Computed properties of Zr4CoPt3Ge4 (Pm)

This crystal was built from ZrPtGe (Pnma) by replacing 25% of the Pt by Pd in an ordered pattern, then replacing Pd by Co.

Method
VASP relaxed the cell in r2SCAN, with PBE PAW potentials (Co, Ge_d, Zr_sv, Pt), a 500 eV cutoff, Gaussian smearing of 0.1 eV. A copy was also relaxed with the machine-learned potential PET-OMat-S.

Computing times, on virtual CPUs of a shared Intel Xeon server
Method | k-points | One run
r2SCAN (VASP) | 5×8×4 | not given
r2SCAN-L (VASP) | 5×8×4 | not given
SCAN (GPAW) | 5×8×4 | 12 min on 8 CPUs
PET-OMat-S | n/a | under 1 s on 1 CPU
One run is the wall time to compute the 12-atom cell from scratch, at fixed geometry with those k-points, plus any analysis of its bands, orbitals and charges, which differs between methods.

The properties listed below are for a state with no moment on Co. Optical values are for the mean permittivity over polarisations, from direct transitions, broadened by 0.1 eV or more, and lack excitons, local fields and phonons. They have a k-mesh of their own (8×12×6), which can leave them a few per cent off. Free electrons have Gaussian fillings of 0.2 eV here, and an assumed damping of 0.1 eV. In tests on known metals, the reflectance of orange or red light was typically 5 points off, but up to 30 in coloured ones such as copper and gold. In tests on known crystals, the index and extinction at 193 nm were typically 0.1 off, and at times 0.6.

Structure
The crystal is monoclinic, Pm (No. 6), with a = 6.654 Å, b = 3.958 Å, c = 7.606 Å, β = 90.6°. Its sites are Ge 1b (0.756, 1/2, 0.638), 1a (0.243, 0, 0.380), 1a (0.735, 0, 0.100), 1b (0.268, 1/2, 0.881); Zr 1b (0.533, 1/2, 0.317), 1a (0.480, 0, 0.690), 1a (0.978, 0, 0.814), 1b (0.020, 1/2, 0.180); Co 1b (0.637, 1/2, 0.943); Pt 1a (0.356, 0, 0.065), 1a (0.848, 0, 0.429), 1b (0.147, 1/2, 0.563).

Properties
Property | r2SCAN | PET-OMat-S
Formation energy (eV/atom) | −0.973 | −0.923
Volume per atom (Å³) | 16.69 | 16.97
Reflectance at 589 nm (%) | 50.1 | n/a
Refractive index at 589 nm | 3.84 | n/a
Extinction coefficient at 193 nm | 2.22 | n/a
Bulk modulus (GPa) | n/a | 161

It has no band gap in r2SCAN, and the states at the Fermi level are mainly Zr d, Co d and Pt d.

Stability
At 0 K, PET-OMat-S finds no imaginary vibration in a supercell of 48 atoms.